Relaxed structures: V3Ni

Superlattices of V3Ni and V3Ga were built with (001) interfaces. Each has n planes of Ni and then n of Ga, and n was varied. Each stands free: its atoms and lattice relaxed, so the two kinds of layer share one in-plane lattice. The two pure crystals are given unstrained, in the same structure.

V6GaNi (Pm-3), 1 + 1 superlattice, spin-polarized, relaxed in r2SCAN (VASP):
{"group": "Pm-3", "cell": {"a": 4.702}, "sites": [["Ga", "1a", 0, 0, 0], ["Ni", "1b", 0.5, 0.5, 0.5], ["V", "6f", 0, 0.5, 0.2566]]}

V6GaNi (Pm-3), 1 + 1 superlattice, spin-polarized, relaxed in PBEsol (VASP):
{"group": "Pm-3", "cell": {"a": 4.667}, "sites": [["Ga", "1a", 0, 0, 0], ["Ni", "1b", 0.5, 0.5, 0.5], ["V", "6f", 0, 0.5, 0.257]]}

V6GaNi (P-4m2), 2 + 2 superlattice, relaxed in PBEsol (VASP):
{"group": "P-4m2", "cell": {"a": 4.652, "c": 9.388}, "sites": [["Ga", "2g", 0, 0.5, 0.125], ["Ni", "2g", 0, 0.5, 0.6224], ["V", "1b", 0.5, 0.5, 0], ["V", "1c", 0.5, 0.5, 0.5], ["V", "2f", 0.5, 0.5, 0.2626], ["V", "4j", 0, 0.2472, 0.3785], ["V", "4j", 0, 0.2573, 0.8705]]}

V3Ga (Pm-3n), spin-polarized, relaxed in r2SCAN (VASP):
{"group": "Pm-3n", "cell": {"a": 4.764}, "sites": [["Ga", "2a", 0, 0, 0], ["V", "6c", 0, 0.5, 0.25]]}
